Ba3SrN4Br2 (P1)

Ba3SrN4Br2 was modelled from Sr2N2I (C2/c) by replacing 75% of the Sr by Ba in an ordered pattern, then replacing I by Br.

How was it computed?
We optimised the atoms and lattice with plane-wave r2SCAN in our DFT code. For comparison we relaxed it with the hybrid HSE06 (our DFT code) and PBEsol (our DFT code).

Computing times, on virtual CPUs of a shared AMD EPYC server
Method | k-points | One run
r2SCAN (our DFT code) | 8×5×4 | 3.1 min on 1 CPU
PBEsol (our DFT code) | 8×5×4 | 1.8 min on 1 CPU
r2SCAN+rVV10 (VASP) | 8×5×4 | not given
r2SCAN-L (VASP) | 8×5×4 | not given
HSE06 (our DFT code) | 8×5×4 | 83 s on 6 CPUs
One run is the wall time to compute the 10-atom cell from scratch, at fixed geometry with those k-points, plus any analysis of its bands, orbitals and charges, which differs between methods.

The formation energy's elemental references include the Br2 molecule. HSE06 tends to make a metal's bands too wide and its moments too large, so a GGA is often nearer to measurement. The density of states is a broadened average over interpolated bands, and can be 20% or more from the value at the Fermi level itself.

Where are the atoms?
data_Ba3SrN4Br2
_symmetry_space_group_name_H-M 'P1'
_symmetry_Int_Tables_number 1
_cell_length_a 4.298
_cell_length_b 7.169
_cell_length_c 8.239
_cell_angle_alpha 100.96
_cell_angle_beta 105.05
_cell_angle_gamma 90.15
loop_
_atom_site_label
_atom_site_fract_x
_atom_site_fract_y
_atom_site_fract_z
N1 0.1348 0.4678 0.5428
N2 0.8707 0.5168 0.4478
N3 0.5793 0.0321 0.4458
N4 0.4051 0.9795 0.5375
Ba1 0.0517 0.8448 0.6948
Sr1 0.9479 0.1581 0.3117
Ba2 0.3565 0.6531 0.2948
Ba3 0.6505 0.3458 0.7047
Br1 0.7173 0.7632 0.0038
Br2 0.2862 0.2388 0.0163

What is known of its stability?
At 0 K, r2SCAN finds no imaginary vibration at the zone centre.

What does the calculation predict?
Property | r2SCAN | HSE06 | PBEsol
Formation energy (eV/atom) | −1.341 | −1.136 | −1.265
Volume per atom (Å³) | 24.04 | 24.09 | 22.99
Bulk modulus (GPa) | n/a | n/a | 42
Density of states at E_F (states/eV per atom) | 0.46 | 0.14 | 0.47
Shear modulus (GPa) | n/a | n/a | 21

It has no band gap in r2SCAN, and the states at the Fermi level are mainly N p. It has none in HSE06 either.